TaNb2SiGe (Cmmm)

TaNb2SiGe was derived from TaNb2Si2 (P4/mbm) by making a 2 + 2 superlattice of Si and Ge (100) planes (on the ordered crystal's own axes).

Structure relaxed by r2SCAN in the program VASP. Also run on that structure: TM (VASP). Relaxed separately: PBEsol (GPAW) and the machine-learned potential PET-MAD-S 1.6.

Computing times, on virtual CPUs of a shared Intel Xeon server
Method | k-points | One run
r2SCAN (VASP) | 9×5×5 | not given
r2SCAN (GPAW) | 9×5×5 | 2.2 min on 6 CPUs
PBEsol (GPAW) | 9×5×5 | 2.3 min on 2 CPUs
TM (VASP) | 9×5×5 | not given
PET-MAD-S 1.6 | n/a | under 1 s on 1 CPU
One run is the wall time to compute the 10-atom cell from scratch, at fixed geometry with those k-points, plus any analysis of its bands, orbitals and charges, which differs between methods.

TM is Tao and Mo's meta-GGA, which comes from an expansion of the density matrix. The density of states is a broadened average over interpolated bands, and can be 20% or more from the value at the Fermi level itself. The k-mesh alone can make changes of about 3% in the density of states, so its trend here is hardly resolved.

{"space_group": "Cmmm (No. 65)", "abc_angstrom": [9.566, 9.592, 3.527], "angles": [90, 90, 90], "sites": [["Ge", "4g", 0.3683, 0, 0], ["Si", "4i", 0, 0.1274, 0], ["Nb", "4h", 0.1638, 0, 0.5], ["Nb", "4j", 0, 0.322, 0.5], ["Ta", "4e", 0.25, 0.25, 0]]}

Property | Method and value
Formation energy (eV/atom) | r2SCAN gives −0.582, PBEsol gives −0.593, PET-MAD-S 1.6 gives −0.586
Volume per atom (Å³) | r2SCAN gives 16.18, PBEsol gives 15.92, PET-MAD-S 1.6 gives 16.15
Bulk modulus (GPa) | PET-MAD-S 1.6 gives 171
Density of states within 0.4 eV of E_F (states/eV per atom) | r2SCAN gives 0.50, PBEsol gives 0.55, TM gives 0.54

It has no band gap in r2SCAN, and the states at the Fermi level are mainly Nb d and Ta d.

At 0 K, PET-MAD-S 1.6 finds no imaginary vibration in a supercell of 80 atoms.